Crystal record: HfMo2N2 (Immm)

HfMo2N2 was modelled from HfTi2N2 (Immm) by replacing Ti by Mo.

Method
The geometry is from r2SCAN (our DFT code, 500 eV cutoff) under symmetry constraints. Values from the hybrid HSE06 (our DFT code) follow a separate relaxation.

Computing times, on virtual CPUs of a shared AMD EPYC server
Method | k-points | One run
r2SCAN (our DFT code) | 12×12×12 | 64 s on 1 CPU
MS-B86bl (VASP) | 12×12×12 | not given
r2SCAN+rVV10 (VASP) | 12×12×12 | not given
HSE06 (our DFT code) | 10×10×10 | 40 s on 6 CPUs
HISS+SOC (our DFT code) | 10×10×10 | 2.6 min on 16 CPUs
PBEsol+DMFT (w2dynamics) | 12×12×12 | not given
One run is the wall time to compute the 5-atom cell from scratch, at fixed geometry with those k-points, plus any analysis of its bands, orbitals and charges, which differs between methods. DMFT's k-points and times are for primitive cells, which can have fewer atoms, and one run covers its bands and all the iterations of its loop.

A machine-learned potential finds that this structure, once disturbed, distorts and gains at least 27 meV per atom. The plasma energy is the unscreened one, from the bands' slopes on the Fermi surface, which was sampled on a fine grid of its own, and not on the k-mesh. It is not the plasmon's energy, which is shifted by transitions between bands. Among metals that have been measured, Drude fits to optical data mostly come within 10% of such values for simple and noble metals. They are up to about 40% lower for transition metals and their compounds, and lower still for strongly correlated ones. The mean over directions is a root mean square. Spin-orbit coupling can matter with Hf: in tests on metals with 5d elements, it lowered the plasma energy by 5% typically and 17% at most. The product ρλ of resistivity and mean free path follows from the Fermi surface alone, which was sampled on a fine grid of its own, and not on the k-mesh. It assumes one mean free path λ for all electrons, and gives neither ρ nor λ by itself. The smaller it is, the less resistivity a thin film's or wire's surfaces add. As a guide to real films it is rough: among metals that have been measured, fits to resistivity against thickness match it for some, and are larger for most, at times tenfold. The mean over directions is a harmonic one. Spin-orbit coupling can matter with Hf: in tests on W and Pt, it raised ρλ by 10 to 25%. HSE06 tends to make a metal's bands too wide and its moments too large, so a GGA is often nearer to measurement.

Structure
data_HfMo2N2
_symmetry_space_group_name_H-M 'Immm'
_symmetry_Int_Tables_number 71
_cell_length_a 3.022
_cell_length_b 4.33
_cell_length_c 9.137
_cell_angle_alpha 90
_cell_angle_beta 90
_cell_angle_gamma 90
loop_
_atom_site_label
_atom_site_fract_x
_atom_site_fract_y
_atom_site_fract_z
N1 0.5 0 0.1763
Mo1 0 0 0.3489
Hf1 0 0 0

Properties
Property | r2SCAN | HSE06
Formation energy (eV/atom) | −0.737 | −0.626
Volume per atom (Å³) | 11.96 | 11.77
Drude plasma energy (mean over directions), in eV | 4.39 | n/a
Resistivity times mean free path, ρλ (mean over directions), in 10⁻¹⁶ Ω m² | 11.9 | n/a

It has no band gap in r2SCAN, and the states at the Fermi level are mainly Mo d. It has none in HSE06 or HISS+SOC either. Dynamical mean-field theory (PBEsol+DMFT in w2dynamics; U = 3.7 eV and J = 0.53 eV on Mo d; a static U of 6 eV on N p) describes the paramagnet at 600 K. Such results depend on U and J, and some true Mott insulators stay metals. The paramagnet is a Fermi liquid. It has a mass enhancement of 1.2 and no large unscreened d moment.

Stability
At 0 K, PBEsol in our DFT code finds it unstable, with imaginary vibration at the zone centre (down to 52i cm⁻¹).